Relaxed structures: SnSiGe2

A uniaxial stress strained SnSiGe2 along [1-100]. Positive strain is tensile. The atoms and the rest of the lattice relaxed, so that the only stress is the imposed one.

SnSiGe2 (P3m1), +1.2% uniaxial strain along [1-100], relaxed in PBE (VASP):
{"group": "Cm", "cell": {"a": 7.313, "b": 4.158, "c": 13.696, "beta": 90.02}, "sites": [["Ge", "2a", 0.0005, 0, 0.6016], ["Ge", "2a", 0.1684, 0.5, 0.8326], ["Ge", "2a", 0.332, 0, 0.1593], ["Ge", "2a", 0.4999, 0.5, 0.1017], ["Si", "2a", 0.1682, 0.5, 0.6546], ["Si", "2a", 0.3315, 0, 0.3382], ["Sn", "2a", 0.4996, 0.5, 0.9066], ["Sn", "2a", 0.4999, 0.5, 0.4056]]}

SnSiGe2 (P3m1), +2.4% uniaxial strain along [1-100], relaxed in PBE (VASP):
{"group": "Cm", "cell": {"a": 7.399, "b": 4.143, "c": 13.678, "beta": 90.04}, "sites": [["Ge", "2a", 0.001, 0, 0.6017], ["Ge", "2a", 0.1707, 0.5, 0.8328], ["Ge", "2a", 0.3303, 0, 0.1592], ["Ge", "2a", 0.4994, 0.5, 0.1017], ["Si", "2a", 0.1697, 0.5, 0.6545], ["Si", "2a", 0.3295, 0, 0.3383], ["Sn", "2a", 0.4995, 0.5, 0.9063], ["Sn", "2a", 0.4998, 0.5, 0.4054]]}

SnSiGe2 (P3m1), +3.6% uniaxial strain along [1-100], relaxed in PBE (VASP):
{"group": "Cm", "cell": {"a": 7.486, "b": 4.127, "c": 13.659, "beta": 90.06}, "sites": [["Ge", "2a", 0.0014, 0, 0.6018], ["Ge", "2a", 0.1722, 0.5, 0.8331], ["Ge", "2a", 0.3292, 0, 0.1591], ["Ge", "2a", 0.4995, 0.5, 0.1019], ["Si", "2a", 0.171, 0.5, 0.6544], ["Si", "2a", 0.328, 0, 0.3386], ["Sn", "2a", 0.0001, 0, 0.4051], ["Sn", "2a", 0.4987, 0.5, 0.9061]]}

SnSiGe2 (P3m1), +3.6% uniaxial strain along [1-100], other dimensions held, relaxed in PBE (VASP):
{"group": "Cm", "cell": {"a": 7.486, "b": 4.172, "c": 13.714, "beta": 90.0}, "sites": [["Ge", "2a", 0.0013, 0, 0.3983], ["Ge", "2a", 0.1712, 0.5, 0.1667], ["Ge", "2a", 0.3299, 0, 0.8409], ["Ge", "2a", 0.4992, 0.5, 0.8982], ["Si", "2a", 0.17, 0.5, 0.3454], ["Si", "2a", 0.3292, 0, 0.6614], ["Sn", "2a", 0.4995, 0.5, 0.0941], ["Sn", "2a", 0.4998, 0.5, 0.595]]}
